Relaxed structures: In2Ga2STe3

Biaxial strain was applied to In2Ga2STe3 in the (0001) plane. Positive strain is tensile. Indices refer to the conventional cell of the ordered crystal (P3m1). The atoms and the rest of the lattice relaxed, so that the only stress is the imposed one.

In2Ga2STe3 (P3m1), relaxed in HSE06+D3(BJ) (VASP):
{"group": "P3m1", "cell": {"a": 4.033, "c": 16.479}, "sites": [["Ga", "1b", "1/3", "2/3", 0.1825], ["Ga", "1b", "1/3", "2/3", 0.3294], ["In", "1c", "2/3", "1/3", 0.6535], ["In", "1c", "2/3", "1/3", 0.821], ["S", "1b", "1/3", "2/3", 0.5901], ["Te", "1b", "1/3", "2/3", 0.9123], ["Te", "1c", "2/3", "1/3", 0.106], ["Te", "1c", "2/3", "1/3", 0.4052]]}

In2Ga2STe3 (P3m1), relaxed in LDA (SIESTA):
{"group": "P3m1", "cell": {"a": 4.059, "c": 16.477}, "sites": [["Ga", "1b", "1/3", "2/3", 0.1841], ["Ga", "1b", "1/3", "2/3", 0.3304], ["In", "1c", "2/3", "1/3", 0.653], ["In", "1c", "2/3", "1/3", 0.8196], ["S", "1b", "1/3", "2/3", 0.5878], ["Te", "1b", "1/3", "2/3", 0.9113], ["Te", "1c", "2/3", "1/3", 0.1069], ["Te", "1c", "2/3", "1/3", 0.4069]]}

In2Ga2STe3 (P3m1), -3% biaxial strain in the (0001) plane, relaxed in r2SCAN+D3(BJ) (our DFT code):
{"group": "P3m1", "cell": {"a": 3.962, "c": 17.314}, "sites": [["Ga", "1b", "1/3", "2/3", 0.1865], ["Ga", "1b", "1/3", "2/3", 0.3262], ["In", "1c", "2/3", "1/3", 0.6572], ["In", "1c", "2/3", "1/3", 0.8175], ["S", "1b", "1/3", "2/3", 0.5926], ["Te", "1b", "1/3", "2/3", 0.9079], ["Te", "1c", "2/3", "1/3", 0.111], ["Te", "1c", "2/3", "1/3", 0.4012]]}

In2Ga2STe3 (P3m1), -3% biaxial strain in the (0001) plane, relaxed in rVV10 (our DFT code):
{"group": "P3m1", "cell": {"a": 4.052, "c": 17.253}, "sites": [["Ga", "1b", "1/3", "2/3", 0.1849], ["Ga", "1b", "1/3", "2/3", 0.3281], ["In", "1c", "2/3", "1/3", 0.6551], ["In", "1c", "2/3", "1/3", 0.819], ["S", "1b", "1/3", "2/3", 0.5895], ["Te", "1b", "1/3", "2/3", 0.911], ["Te", "1c", "2/3", "1/3", 0.1076], ["Te", "1c", "2/3", "1/3", 0.4047]]}

In2Ga2STe3 (P3m1), -3% biaxial strain in the (0001) plane, relaxed in HSE06+D3(BJ) (VASP):
{"group": "P3m1", "cell": {"a": 3.912, "c": 16.746}, "sites": [["Ga", "1b", "1/3", "2/3", 0.1834], ["Ga", "1b", "1/3", "2/3", 0.3274], ["In", "1c", "2/3", "1/3", 0.6559], ["In", "1c", "2/3", "1/3", 0.8202], ["S", "1b", "1/3", "2/3", 0.5889], ["Te", "1b", "1/3", "2/3", 0.9141], ["Te", "1c", "2/3", "1/3", 0.1046], ["Te", "1c", "2/3", "1/3", 0.4056]]}

In2Ga2STe3 (P3m1), -3% biaxial strain in the (0001) plane, relaxed in LDA (SIESTA):
{"group": "P3m1", "cell": {"a": 3.937, "c": 16.807}, "sites": [["Ga", "1b", "1/3", "2/3", 0.1852], ["Ga", "1b", "1/3", "2/3", 0.3282], ["In", "1c", "2/3", "1/3", 0.6556], ["In", "1c", "2/3", "1/3", 0.8186], ["S", "1b", "1/3", "2/3", 0.5872], ["Te", "1b", "1/3", "2/3", 0.9124], ["Te", "1c", "2/3", "1/3", 0.1061], ["Te", "1c", "2/3", "1/3", 0.4067]]}

In2Ga2STe3 (P3m1), -1.5% biaxial strain in the (0001) plane, relaxed in r2SCAN+D3(BJ) (our DFT code):
{"group": "P3m1", "cell": {"a": 4.023, "c": 17.165}, "sites": [["Ga", "1b", "1/3", "2/3", 0.186], ["Ga", "1b", "1/3", "2/3", 0.3272], ["In", "1c", "2/3", "1/3", 0.656], ["In", "1c", "2/3", "1/3", 0.8179], ["S", "1b", "1/3", "2/3", 0.593], ["Te", "1b", "1/3", "2/3", 0.9072], ["Te", "1c", "2/3", "1/3", 0.1116], ["Te", "1c", "2/3", "1/3", 0.4012]]}

In2Ga2STe3 (P3m1), -1.5% biaxial strain in the (0001) plane, relaxed in rVV10 (our DFT code):
{"group": "P3m1", "cell": {"a": 4.115, "c": 17.09}, "sites": [["Ga", "1b", "1/3", "2/3", 0.1842], ["Ga", "1b", "1/3", "2/3", 0.329], ["In", "1c", "2/3", "1/3", 0.654], ["In", "1c", "2/3", "1/3", 0.8197], ["S", "1b", "1/3", "2/3", 0.5901], ["Te", "1b", "1/3", "2/3", 0.9105], ["Te", "1c", "2/3", "1/3", 0.1078], ["Te", "1c", "2/3", "1/3", 0.4047]]}

In2Ga2STe3 (P3m1), -1.5% biaxial strain in the (0001) plane, relaxed in HSE06+D3(BJ) (VASP):
{"group": "P3m1", "cell": {"a": 3.972, "c": 16.643}, "sites": [["Ga", "1b", "1/3", "2/3", 0.1828], ["Ga", "1b", "1/3", "2/3", 0.3281], ["In", "1c", "2/3", "1/3", 0.6551], ["In", "1c", "2/3", "1/3", 0.8207], ["S", "1b", "1/3", "2/3", 0.5899], ["Te", "1b", "1/3", "2/3", 0.9131], ["Te", "1c", "2/3", "1/3", 0.1053], ["Te", "1c", "2/3", "1/3", 0.405]]}

In2Ga2STe3 (P3m1), -1.5% biaxial strain in the (0001) plane, relaxed in LDA (SIESTA):
{"group": "P3m1", "cell": {"a": 3.998, "c": 16.645}, "sites": [["Ga", "1b", "1/3", "2/3", 0.1847], ["Ga", "1b", "1/3", "2/3", 0.3292], ["In", "1c", "2/3", "1/3", 0.6543], ["In", "1c", "2/3", "1/3", 0.8192], ["S", "1b", "1/3", "2/3", 0.5875], ["Te", "1b", "1/3", "2/3", 0.9119], ["Te", "1c", "2/3", "1/3", 0.1065], ["Te", "1c", "2/3", "1/3", 0.4067]]}

In2Ga2STe3 (P3m1), +1.5% biaxial strain in the (0001) plane, relaxed in r2SCAN+D3(BJ) (our DFT code):
{"group": "P3m1", "cell": {"a": 4.146, "c": 16.842}, "sites": [["Ga", "1b", "1/3", "2/3", 0.185], ["Ga", "1b", "1/3", "2/3", 0.3293], ["In", "1c", "2/3", "1/3", 0.6534], ["In", "1c", "2/3", "1/3", 0.8189], ["S", "1b", "1/3", "2/3", 0.594], ["Te", "1b", "1/3", "2/3", 0.9058], ["Te", "1c", "2/3", "1/3", 0.1124], ["Te", "1c", "2/3", "1/3", 0.4013]]}

In2Ga2STe3 (P3m1), +1.5% biaxial strain in the (0001) plane, relaxed in rVV10 (our DFT code):
{"group": "P3m1", "cell": {"a": 4.24, "c": 16.729}, "sites": [["Ga", "1b", "1/3", "2/3", 0.1829], ["Ga", "1b", "1/3", "2/3", 0.3315], ["In", "1c", "2/3", "1/3", 0.6509], ["In", "1c", "2/3", "1/3", 0.8207], ["S", "1b", "1/3", "2/3", 0.5908], ["Te", "1b", "1/3", "2/3", 0.9095], ["Te", "1c", "2/3", "1/3", 0.1083], ["Te", "1c", "2/3", "1/3", 0.4053]]}

In2Ga2STe3 (P3m1), +1.5% biaxial strain in the (0001) plane, relaxed in HSE06+D3(BJ) (VASP):
{"group": "P3m1", "cell": {"a": 4.093, "c": 16.343}, "sites": [["Ga", "1b", "1/3", "2/3", 0.1823], ["Ga", "1b", "1/3", "2/3", 0.3306], ["In", "1c", "2/3", "1/3", 0.6521], ["In", "1c", "2/3", "1/3", 0.8211], ["S", "1b", "1/3", "2/3", 0.5906], ["Te", "1b", "1/3", "2/3", 0.9112], ["Te", "1c", "2/3", "1/3", 0.1069], ["Te", "1c", "2/3", "1/3", 0.4053]]}

In2Ga2STe3 (P3m1), +1.5% biaxial strain in the (0001) plane, relaxed in LDA (SIESTA):
{"group": "P3m1", "cell": {"a": 4.12, "c": 16.285}, "sites": [["Ga", "1b", "1/3", "2/3", 0.1833], ["Ga", "1b", "1/3", "2/3", 0.3316], ["In", "1c", "2/3", "1/3", 0.6514], ["In", "1c", "2/3", "1/3", 0.8203], ["S", "1b", "1/3", "2/3", 0.5882], ["Te", "1b", "1/3", "2/3", 0.911], ["Te", "1c", "2/3", "1/3", 0.107], ["Te", "1c", "2/3", "1/3", 0.4071]]}

In2Ga2STe3 (P3m1), +3% biaxial strain in the (0001) plane, relaxed in r2SCAN+D3(BJ) (our DFT code):
{"group": "P3m1", "cell": {"a": 4.207, "c": 16.669}, "sites": [["Ga", "1b", "1/3", "2/3", 0.1845], ["Ga", "1b", "1/3", "2/3", 0.3306], ["In", "1c", "2/3", "1/3", 0.6518], ["In", "1c", "2/3", "1/3", 0.8192], ["S", "1b", "1/3", "2/3", 0.5945], ["Te", "1b", "1/3", "2/3", 0.905], ["Te", "1c", "2/3", "1/3", 0.1128], ["Te", "1c", "2/3", "1/3", 0.4017]]}

In2Ga2STe3 (P3m1), +3% biaxial strain in the (0001) plane, relaxed in rVV10 (our DFT code):
{"group": "P3m1", "cell": {"a": 4.303, "c": 16.546}, "sites": [["Ga", "1b", "1/3", "2/3", 0.1823], ["Ga", "1b", "1/3", "2/3", 0.3329], ["In", "1c", "2/3", "1/3", 0.6491], ["In", "1c", "2/3", "1/3", 0.8211], ["S", "1b", "1/3", "2/3", 0.5912], ["Te", "1b", "1/3", "2/3", 0.9088], ["Te", "1c", "2/3", "1/3", 0.1086], ["Te", "1c", "2/3", "1/3", 0.4058]]}

In2Ga2STe3 (P3m1), +3% biaxial strain in the (0001) plane, relaxed in HSE06+D3(BJ) (VASP):
{"group": "P3m1", "cell": {"a": 4.153, "c": 16.185}, "sites": [["Ga", "1b", "1/3", "2/3", 0.1819], ["Ga", "1b", "1/3", "2/3", 0.332], ["In", "1c", "2/3", "1/3", 0.6505], ["In", "1c", "2/3", "1/3", 0.8214], ["S", "1b", "1/3", "2/3", 0.5909], ["Te", "1b", "1/3", "2/3", 0.9102], ["Te", "1c", "2/3", "1/3", 0.1076], ["Te", "1c", "2/3", "1/3", 0.4056]]}

In2Ga2STe3 (P3m1), +3% biaxial strain in the (0001) plane, relaxed in LDA (SIESTA):
{"group": "P3m1", "cell": {"a": 4.181, "c": 16.107}, "sites": [["Ga", "1b", "1/3", "2/3", 0.1828], ["Ga", "1b", "1/3", "2/3", 0.333], ["In", "1c", "2/3", "1/3", 0.6497], ["In", "1c", "2/3", "1/3", 0.8207], ["S", "1b", "1/3", "2/3", 0.5885], ["Te", "1b", "1/3", "2/3", 0.9103], ["Te", "1c", "2/3", "1/3", 0.1075], ["Te", "1c", "2/3", "1/3", 0.4075]]}

In2Ga2STe3 (P3m1), +3% biaxial strain in the (0001) plane, other dimensions held, relaxed in r2SCAN+D3(BJ) (our DFT code):
{"group": "P3m1", "cell": {"a": 4.207, "c": 17.007}, "sites": [["Ga", "1b", "1/3", "2/3", 0.1858], ["Ga", "1b", "1/3", "2/3", 0.3293], ["In", "1c", "2/3", "1/3", 0.6533], ["In", "1c", "2/3", "1/3", 0.8179], ["S", "1b", "1/3", "2/3", 0.5966], ["Te", "1b", "1/3", "2/3", 0.9023], ["Te", "1c", "2/3", "1/3", 0.1153], ["Te", "1c", "2/3", "1/3", 0.3994]]}

In2Ga2STe3 (P3m1), +3% biaxial strain in the (0001) plane, other dimensions held, relaxed in rVV10 (our DFT code):
{"group": "P3m1", "cell": {"a": 4.303, "c": 16.906}, "sites": [["Ga", "1b", "1/3", "2/3", 0.1834], ["Ga", "1b", "1/3", "2/3", 0.3314], ["In", "1c", "2/3", "1/3", 0.6509], ["In", "1c", "2/3", "1/3", 0.8201], ["S", "1b", "1/3", "2/3", 0.5934], ["Te", "1b", "1/3", "2/3", 0.9065], ["Te", "1c", "2/3", "1/3", 0.1108], ["Te", "1c", "2/3", "1/3", 0.4034]]}

In2Ga2STe3 (P3m1), +3% biaxial strain in the (0001) plane, other dimensions held, relaxed in HSE06+D3(BJ) (VASP):
{"group": "P3m1", "cell": {"a": 4.153, "c": 16.481}, "sites": [["Ga", "1b", "1/3", "2/3", 0.1827], ["Ga", "1b", "1/3", "2/3", 0.3306], ["In", "1c", "2/3", "1/3", 0.6521], ["In", "1c", "2/3", "1/3", 0.8206], ["S", "1b", "1/3", "2/3", 0.5929], ["Te", "1b", "1/3", "2/3", 0.9083], ["Te", "1c", "2/3", "1/3", 0.1093], ["Te", "1c", "2/3", "1/3", 0.4035]]}

In2Ga2STe3 (P3m1), +3% biaxial strain in the (0001) plane, other dimensions held, relaxed in LDA (SIESTA):
{"group": "P3m1", "cell": {"a": 4.181, "c": 16.478}, "sites": [["Ga", "1b", "1/3", "2/3", 0.1843], ["Ga", "1b", "1/3", "2/3", 0.3317], ["In", "1c", "2/3", "1/3", 0.6514], ["In", "1c", "2/3", "1/3", 0.8193], ["S", "1b", "1/3", "2/3", 0.5908], ["Te", "1b", "1/3", "2/3", 0.9073], ["Te", "1c", "2/3", "1/3", 0.1102], ["Te", "1c", "2/3", "1/3", 0.4052]]}
